Relaxed structures: SnSiO4

Biaxial strain was applied to SnSiO4 in the (001) plane. Positive strain is tensile. Indices refer to the conventional cell of the ordered crystal (C2221). On the tetragonal axes of the simpler crystal in which Si and Sn aren't told apart, (001) is of the type {001}. The atoms and the rest of the lattice relaxed, so that the only stress is the imposed one.

SnSiO4 (C2221), -1% biaxial strain in the (001) plane, relaxed in PBEsol (GPAW):
{"group": "C222_1", "cell": {"a": 7.115, "b": 7.14, "c": 7.496}, "sites": [["O", "8c", 0.0401, 0.1878, 0.4729], ["O", "8c", 0.207, 0.484, 0.1858], ["Si", "4a", 0.1712, 0, 0.5], ["Sn", "4b", 0, 0.3195, 0.25]]}

SnSiO4 (C2221), +1% biaxial strain in the (001) plane, relaxed in PBEsol (GPAW):
{"group": "C222_1", "cell": {"a": 7.259, "b": 7.284, "c": 7.446}, "sites": [["O", "8c", 0.048, 0.183, 0.4702], ["O", "8c", 0.2014, 0.4788, 0.1852], ["Si", "4a", 0.1772, 0, 0.5], ["Sn", "4b", 0, 0.3162, 0.25]]}

SnSiO4 (C2221), +2% biaxial strain in the (001) plane, relaxed in PBEsol (GPAW):
{"group": "C222_1", "cell": {"a": 7.33, "b": 7.356, "c": 7.424}, "sites": [["O", "8c", 0.052, 0.1807, 0.4686], ["O", "8c", 0.1987, 0.476, 0.1847], ["Si", "4a", 0.1803, 0, 0.5], ["Sn", "4b", 0, 0.3144, 0.25]]}

SnSiO4 (C2221), +2% biaxial strain in the (001) plane, other dimensions held, relaxed in PBEsol (GPAW):
{"group": "C222_1", "cell": {"a": 7.33, "b": 7.356, "c": 7.47}, "sites": [["O", "8c", 0.0527, 0.1804, 0.4676], ["O", "8c", 0.1982, 0.475, 0.1837], ["Si", "4a", 0.1811, 0, 0.5], ["Sn", "4b", 0, 0.3134, 0.25]]}
